Ge4WSnO8 (P2/m)

This crystal was built from Ge4HfSnO8 (P2/m; itself made from Cd2SnO4 by substitution) by replacing Hf by W.

Method
The geometry is from PBEsol (VASP, 520 eV cutoff) under symmetry constraints. Values from the machine-learned potential MACE-MPA-0 follow a separate relaxation.

Computing times, on virtual CPUs of a shared server
Method | k-points | One run
PBEsol (VASP) | 5×11×4 | 3.5 min on 4 CPUs
r2SCAN (VASP) | 5×11×4 | 3.1 min on 6 CPUs
MACE-MPA-0 | n/a | under 1 s on 1 CPU
One run is the wall time to compute the 14-atom cell from scratch, at fixed geometry with those k-points, plus any analysis of its bands, orbitals and charges, which differs between methods.

The density of states is a broadened average over interpolated bands, and can be 20% or more from the value at the Fermi level itself.

Structure
The crystal is monoclinic (P2/m). Its primitive cell in extended XYZ format, in Å:
14
Lattice="7.0385 0 -0.034 0 2.9898 0 -0.0341 0 9.0336" pbc="T T T"
O 1.017 0 7.233
O 5.988 0 1.767
O 4.435 0 6.205
O 2.57 0 2.794
O 2.313 1.495 5.264
O 4.691 1.495 3.736
O 1.179 1.495 0.764
O 5.825 1.495 8.236
Ge 6.485 1.495 2.964
Ge 0.52 1.495 6.036
Ge 3.978 1.495 7.583
Ge 3.027 1.495 1.416
Sn 0 0 0
W 3.502 0 4.5

Properties
Property | Method and value
Formation energy (eV/atom) | PBEsol gives −1.391
Volume per atom (Å³) | PBEsol gives 13.58, MACE-MPA-0 gives 15.52
Bulk modulus (GPa) | MACE-MPA-0 gives 69
Density of states within 0.4 eV of E_F (states/eV per atom) | PBEsol gives 0.20

It has no band gap in PBEsol, and the states at the Fermi level are mainly W d.

Stability
At 0 K, MACE-MPA-0 finds no imaginary vibration in a supercell of 56 atoms.